TaWO4 (Cm)

The starting structure is that of WS2 (R3m), with S replaced by O and half of the W replaced by Ta in one ordered arrangement.

How was it computed?
The geometry is from r2SCAN+D3(BJ) (our DFT code, 500 eV cutoff) under symmetry constraints. Single-point runs followed with the hybrid HSE06+D3(BJ) (our DFT code). Values from rVV10 (our DFT code) follow a separate relaxation.

Computing times, on virtual CPUs of a shared Intel Xeon server
Method | k-points | One run
r2SCAN+D3(BJ) (our DFT code) | 13×8×13 | 4.7 min on 1 CPU
r2SCAN+D3(BJ) (GPAW) | 13×8×13 | not given
rVV10 (our DFT code) | 13×8×13 | 3.4 min on 1 CPU
v2-sregTM (VASP) | 13×8×13 | not given
r2SCAN (our DFT code) | 13×8×13 | 3.6 min on 1 CPU
HISS (our DFT code) | 12×8×12 | 2.3 min on 8 CPUs
HSE06+D3(BJ) (our DFT code) | 12×8×12 | 2.1 min on 8 CPUs
One run is the wall time to compute the 6-atom cell from scratch, at fixed geometry with those k-points, plus any analysis of its bands, orbitals and charges, which differs between methods.

HSE06+D3(BJ) tends to make a metal's bands too wide and its moments too large, so a GGA is often nearer to measurement. The density of states is a broadened average over interpolated bands, and can be 20% or more from the value at the Fermi level itself. The k-mesh alone can make changes of about 3% in the density of states, so its trend here is hardly resolved.

Where are the atoms?
data_TaWO4
_symmetry_space_group_name_H-M 'Cm'
_symmetry_Int_Tables_number 8
_cell_length_a 9.989
_cell_length_b 2.884
_cell_length_c 5.011
_cell_angle_alpha 90
_cell_angle_beta 99.76
_cell_angle_gamma 90
loop_
_atom_site_label
_atom_site_fract_x
_atom_site_fract_y
_atom_site_fract_z
O1 0.8784 0 0.2968
O2 0.1194 0 0.378
O3 0.3782 0 0.7885
O4 0.62 0 0.8704
Ta1 0.9989 0 0.9962
W1 0.499 0 0.5015

What does the calculation predict?
Property | Method and value
Formation energy (eV/atom) | r2SCAN+D3(BJ) gives −2.268, rVV10 gives −2.226
Volume per atom (Å³) | r2SCAN+D3(BJ) gives 11.86, rVV10 gives 12.17
Bulk modulus (GPa) | rVV10 gives 105
Density of states at E_F (states/eV per atom) | r2SCAN+D3(BJ) gives 0.33, HSE06+D3(BJ) gives 0.14, rVV10 gives 0.38
Shear modulus (GPa) | rVV10 gives 57
Highest phonon at Γ (cm⁻¹) | rVV10 gives 693

It has no band gap in r2SCAN+D3(BJ), and the states at the Fermi level are mainly W d, Ta d and O p. It has none in HISS or HSE06+D3(BJ) either.

What is known of its stability?
At 0 K, rVV10 finds no imaginary vibration at the zone centre.